Relaxed structures: Rh4Co5

In Rh4Co5, one Co atom in 15 (next to 8 Co and 4 Rh) was replaced by Fe or Zn. All runs used one cell of 27 atoms, in which the atoms and the lattice relaxed.

Rh4Co5 (I4/mmm), spin-polarized, relaxed in r2SCAN:
{"group": "I4/mmm", "cell": {"a": 7.793, "c": 3.703}, "sites": [["Co", "2a", 0, 0, 0], ["Co", "8h", 0.1633, 0.1633, 0.5], ["Rh", "8i", 0, 0.3223, 0]]}

Rh4Co5 (I4/mmm), spin-polarized, relaxed in r2SCAN+rVV10:
{"group": "I4/mmm", "cell": {"a": 7.765, "c": 3.689}, "sites": [["Co", "2a", 0, 0, 0], ["Co", "8h", 0.1632, 0.1632, 0.5], ["Rh", "8i", 0, 0.3223, 0]]}

Fe substituting for Co (next to 8 Co and 4 Rh) in Rh4Co5 (I4/mmm), 1 in 15, spin-polarized, relaxed in r2SCAN:
{"group": "I4/mmm", "cell": {"a": 7.802, "c": 11.136}, "sites": [["Co", "4e", 0, 0, 0.3347], ["Co", "8h", 0.1638, 0.1638, 0.5], ["Co", "16m", 0.165, 0.165, 0.1694], ["Fe", "2a", 0, 0, 0], ["Rh", "8i", 0, 0.3209, 0], ["Rh", "16n", 0, 0.3237, 0.3338]]}

Fe substituting for Co (next to 8 Co and 4 Rh) in Rh4Co5 (I4/mmm), 1 in 15, spin-polarized, relaxed in PBEsol:
{"group": "I4/mmm", "cell": {"a": 7.656, "c": 11.001}, "sites": [["Co", "4e", 0, 0, 0.333], ["Co", "8h", 0.163, 0.163, 0.5], ["Co", "16m", 0.1634, 0.1634, 0.168], ["Fe", "2a", 0, 0, 0], ["Rh", "8i", 0, 0.3229, 0], ["Rh", "16n", 0, 0.3241, 0.3336]]}

Fe substituting for Co (next to 8 Co and 4 Rh) in Rh4Co5 (I4/mmm), 1 in 15, spin-polarized, relaxed in r2SCAN+rVV10:
{"group": "I4/mmm", "cell": {"a": 7.775, "c": 11.093}, "sites": [["Co", "4e", 0, 0, 0.3346], ["Co", "8h", 0.1635, 0.1635, 0.5], ["Co", "16m", 0.1648, 0.1648, 0.1693], ["Fe", "2a", 0, 0, 0], ["Rh", "8i", 0, 0.3211, 0], ["Rh", "16n", 0, 0.3237, 0.3338]]}

Zn substituting for Co (next to 8 Co and 4 Rh) in Rh4Co5 (I4/mmm), 1 in 15, spin-polarized, relaxed in r2SCAN:
{"group": "I4/mmm", "cell": {"a": 7.791, "c": 11.166}, "sites": [["Co", "4e", 0, 0, 0.3343], ["Co", "8h", 0.1622, 0.1622, 0.5], ["Co", "16m", 0.1661, 0.1661, 0.1698], ["Rh", "8i", 0, 0.3249, 0], ["Rh", "16n", 0, 0.3226, 0.3337], ["Zn", "2a", 0, 0, 0]]}

Zn substituting for Co (next to 8 Co and 4 Rh) in Rh4Co5 (I4/mmm), 1 in 15, spin-polarized, relaxed in PBEsol:
{"group": "I4/mmm", "cell": {"a": 7.68, "c": 10.999}, "sites": [["Co", "4e", 0, 0, 0.3325], ["Co", "8h", 0.1622, 0.1622, 0.5], ["Co", "16m", 0.1668, 0.1668, 0.1699], ["Rh", "8i", 0, 0.3259, 0], ["Rh", "16n", 0, 0.3238, 0.3336], ["Zn", "2a", 0, 0, 0]]}

Zn substituting for Co (next to 8 Co and 4 Rh) in Rh4Co5 (I4/mmm), 1 in 15, spin-polarized, relaxed in r2SCAN+rVV10:
{"group": "I4/mmm", "cell": {"a": 7.764, "c": 11.12}, "sites": [["Co", "4e", 0, 0, 0.3342], ["Co", "8h", 0.1621, 0.1621, 0.5], ["Co", "16m", 0.166, 0.166, 0.1697], ["Rh", "8i", 0, 0.3248, 0], ["Rh", "16n", 0, 0.3227, 0.3337], ["Zn", "2a", 0, 0, 0]]}
